Tetragonal Ti2MnRh2NiGa2 from first principles

Ti2MnRh2NiGa2 was derived from Ti2MnRh2CuGa2 (P-4m2) by replacing Cu by Ni.

We optimised the atoms and lattice with plane-wave r2SCAN, keeping the symmetry. For comparison we relaxed it with the hybrid HSE12+SOC and PBEsol.

Computing times, on virtual CPUs of a shared AMD EPYC server
Method | k-points | One run
r2SCAN | 10×10×7 | 84 s on 1 CPU
PBEsol | 10×10×7 | 58 s on 1 CPU
r2SCAN (second run) | 10×10×7 | 70 s on 1 CPU
HSE12+SOC | 8×8×6 | 5.8 min on 16 CPUs
One run is the wall time to compute the 8-atom cell from scratch, at fixed geometry with those k-points, plus any analysis of its bands, orbitals and charges, which differs between methods.

The properties listed below are for a state with no moment on Mn or Ni. The formation energy's elemental references include antiferromagnetic fcc Mn. HSE12+SOC tends to make a metal's bands too wide and its moments too large, so a GGA is often nearer to measurement. HSE12 is a refit of the screened hybrid HSE06, with more exact exchange. The density of states is a broadened average over interpolated bands, and can be 20% or more from the value at the Fermi level itself.

data_Ti2MnRh2NiGa2
_symmetry_space_group_name_H-M 'P-4m2'
_symmetry_Int_Tables_number 115
_cell_length_a 4.188
_cell_length_b 4.188
_cell_length_c 6.036
_cell_angle_alpha 90
_cell_angle_beta 90
_cell_angle_gamma 90
loop_
_atom_site_label
_atom_site_fract_x
_atom_site_fract_y
_atom_site_fract_z
Ti1 0 0.5 0.2424
Mn1 0 0 0
Ni1 0.5 0.5 0.5
Ga1 0.5 0 0.2476
Rh1 0.5 0.5 0
Rh2 0 0 0.5

Formation energy (eV/atom): r2SCAN gives −0.665, PBEsol gives −0.685
Volume per atom (Å³): r2SCAN gives 13.23, HSE12+SOC gives 13.14, PBEsol gives 13.04
Bulk modulus (GPa): r2SCAN gives 206, PBEsol gives 209
Density of states at E_F (states/eV per atom): r2SCAN gives 0.38, HSE12+SOC gives 0.21, PBEsol gives 0.42
Shear modulus (GPa): r2SCAN gives 88, PBEsol gives 85
Debye temperature from elasticity (K): r2SCAN gives 449, PBEsol gives 440

It has no band gap in r2SCAN. It has none in HSE12+SOC either.

At 0 K, PBEsol finds no imaginary vibration at the zone centre.